Orthorhombic Ti2W2C3 from first principles

The starting structure is that of Nb4N3 (I4/mmm), with Nb replaced by equal parts of Ti and W and N replaced by C in one ordered arrangement.

How was it computed?
The geometry is from r2SCAN (our DFT code, 500 eV cutoff) under symmetry constraints. Values from PBEsol (our DFT code) follow a separate relaxation.

Computing times, on virtual CPUs of a shared AMD EPYC server
Method | k-points | One run
r2SCAN (our DFT code) | 11×11×11 | 1.8 min on 1 CPU
PBEsol (our DFT code) | 11×11×11 | 71 s on 1 CPU
MS1 (VASP) | 11×11×11 | not given
r2SCAN+D3(BJ)-ATM+SOC (our DFT code) | 11×11×11 | 2.1 min on 2 CPUs
HSE06 (our DFT code) | 9×9×9 | 72 s on 6 CPUs
One run is the wall time to compute the 7-atom cell from scratch, at fixed geometry with those k-points, plus any analysis of its bands, orbitals and charges, which differs between methods.

The formation energy's elemental references include diamond-cubic C. The resistivity is only the part that phonons cause in a perfect, ordered crystal, by the Boltzmann equation with harmonic phonons and no thermal expansion. In tests, half of 74 compounds measured 1.1 to 2 times r2SCAN's value, or 1.2 to 2.1 times PBEsol's, in part from their defects. A quarter measured more, carbides often several times as much, and a few about a third less than was computed. Spin-orbit coupling is left out, and can matter with W: in tests with Ta, W, Re, Ir and Pt, leaving it out put the resistivity 4 to 36% low. The mean over directions is the inverse of the mean conductivity, and is near a polycrystal's value.

Where are the atoms?
data_Ti2W2C3
_symmetry_space_group_name_H-M 'Imm2'
_symmetry_Int_Tables_number 44
_cell_length_a 4.273
_cell_length_b 4.311
_cell_length_c 8.614
_cell_angle_alpha 90
_cell_angle_beta 90
_cell_angle_gamma 90
loop_
_atom_site_label
_atom_site_fract_x
_atom_site_fract_y
_atom_site_fract_z
C1 0.5 0 0.2489
C2 0 0.5 0.248
C3 0 0 0.0028
Ti1 0 0 0.2374
Ti2 0.5 0 0.4996
W1 0.5 0 0.0004
W2 0 0 0.7629

What does the calculation predict?
Property | r2SCAN | PBEsol
Formation energy (eV/atom) | −0.531 | −0.511
Volume per atom (Å³) | 11.33 | 11.14
Resistivity from phonons at 300 K (mean over directions), in μΩ cm | 42.5 | 36.0
Bulk modulus (GPa) | n/a | 288

It has no band gap in r2SCAN, and the states at the Fermi level are mainly W d and Ti d. It has none in HSE06 either.

What is known of its stability?
At 0 K, r2SCAN finds no imaginary vibration in a supercell of 448 atoms.